Relaxed structures: Ge2SiN4

One point defect at a time was put into Ge2SiN4: N vacancy (next to 2 Ge and 2 Si); Ge vacancy (6-fold site); Ge vacancy (4-fold site). The perfect cell has 28 atoms. Its lattice was held, and the atoms relaxed.

A neutral N vacancy (next to 2 Ge and 2 Si) in Ge2SiN4 (Imma), 28-atom cell, relaxed in PBEsol (GPAW):
27
Lattice="-5.7046 0 0 0 -5.731 0 0 0 8.0916" pbc="T T T"
Ge 0 -5.722 0.029
Ge 0 -2.884 0.004
N -4.337 -4.305 0.143
N -1.368 -4.305 0.143
Ge -2.852 -1.401 0.979
Si -4.225 -4.208 1.998
Si -1.479 -4.208 1.998
N 0 -3.125 1.989
N -2.852 -5.57 2.054
N -2.852 -2.962 2.064
Ge 0 -1.331 2.965
N -4.204 -4.338 3.884
N -1.501 -4.338 3.884
Ge -2.852 -0.042 4.046
Ge -2.852 -2.866 4.077
N -4.202 -1.462 4.203
N -1.503 -1.462 4.203
Ge 0 -4.304 5.022
N -2.852 -2.733 6.043
N -2.852 -0.153 6.044
N 0 -2.734 6.121
Si -4.285 -1.434 6.066
Si -1.42 -1.434 6.066
N 0 -0.134 6.133
Ge -2.852 -4.308 7.088
N -4.364 -1.444 7.98
N -1.341 -1.444 7.98

A neutral Ge vacancy (4-fold site) in Ge2SiN4 (Imma), 28-atom cell, spin-polarized, relaxed in PBEsol (GPAW):
27
Lattice="-5.7046 0 0 0 -5.731 0 0 0 8.0916" pbc="T T T"
Ge 0 -2.818 0.031
Ge 0 -0.048 0.031
N -4.394 -4.298 0.076
N -1.311 -4.298 0.076
Ge -2.852 -1.433 1.027
N -2.852 -5.594 2.003
N 0 -5.589 2.008
Si -4.261 -4.298 2.012
Si -1.444 -4.298 2.012
N -2.852 -3.002 2.003
N 0 -3.007 2.008
Ge 0 -1.433 3.116
N -4.1 -4.298 3.833
N -1.605 -4.298 3.833
Ge -2.852 -2.853 4.002
Ge -2.852 -0.012 4.002
N -4.168 -1.433 4.177
N -1.537 -1.433 4.177
N -2.852 -2.737 6.035
N -2.852 -0.128 6.035
Si -4.15 -1.433 6.092
Si -1.555 -1.433 6.092
N 0 -2.312 6.178
N 0 -0.554 6.178
Ge -2.852 -4.298 7.089
N -4.309 -1.433 8.013
N -1.395 -1.433 8.013
